Relaxed structures: Ge3Si3N8

One point defect at a time was put into Ge3Si3N8: N vacancy (site 4 of 4); Si vacancy (site 1 of 2). The perfect cell has 28 atoms. Its lattice was held, and the atoms relaxed.

A neutral N vacancy (site 4 of 4) in Ge3Si3N8 (C2), 28-atom cell, spin-polarized, relaxed in PBE (VASP):
27
Lattice="4.6744 0 4.688 0 6.6858 0 -4.7557 0 4.7693" pbc="T T T"
N -0.932 0.229 1.126
N -1.163 3.076 1.42
Ge 0.687 3.409 1.838
Ge 2.321 0.753 2.328
Ge -2.355 4.093 2.377
Ge -0.631 0.024 2.969
N 1.153 6.356 3.303
N 3.112 1.895 3.565
N -1.422 5.142 3.599
N -1.208 1.56 3.914
N 3.464 4.882 3.858
Si -2.975 1.665 4.19
Si 1.721 4.944 4.164
Si 4.661 5.914 4.674
Si -0.039 2.584 4.794
Si 2.897 1.682 5.28
Si -1.834 5.013 5.294
N -3.565 4.914 5.503
N 1.152 1.545 5.555
N -3.3 1.821 5.876
N -1 3.572 5.884
N 1.433 5.194 5.861
N -1.236 6.402 6.148
Ge 0.555 0.016 6.473
Ge -0.691 3.365 7.722
N 1.116 3.052 8.01
N 0.82 0.244 8.309

A neutral Si vacancy (site 1 of 2) in Ge3Si3N8 (C2), 28-atom cell, spin-polarized, relaxed in PBE (VASP):
27
Lattice="4.6744 0 4.688 0 6.6858 0 -4.7557 0 4.7693" pbc="T T T"
N -0.987 0.194 1.125
N -1.209 3.108 1.343
Ge 0.592 3.363 1.766
Ge 2.287 0.791 2.349
Ge -0.633 0.021 2.978
N 1.136 6.505 3.373
N 3.153 1.91 3.549
N 0.861 3.424 3.562
N -1.443 5.141 3.617
N 3.631 4.96 3.739
N -1.267 1.488 3.943
Si -2.971 1.672 4.19
Si -0.054 2.516 4.702
Si -4.731 5.918 4.771
Si 2.861 1.663 5.246
Si -1.802 4.994 5.331
N 1.129 1.489 5.532
N -3.548 4.94 5.68
N -3.26 1.902 5.864
N -0.904 3.574 5.854
N 1.344 5.15 5.872
N -1.246 6.385 6.232
Ge 0.57 6.667 6.521
Ge 2.286 4.125 7.051
Ge -0.655 3.399 7.715
N 1.145 3.027 7.99
N 0.83 0.272 8.361
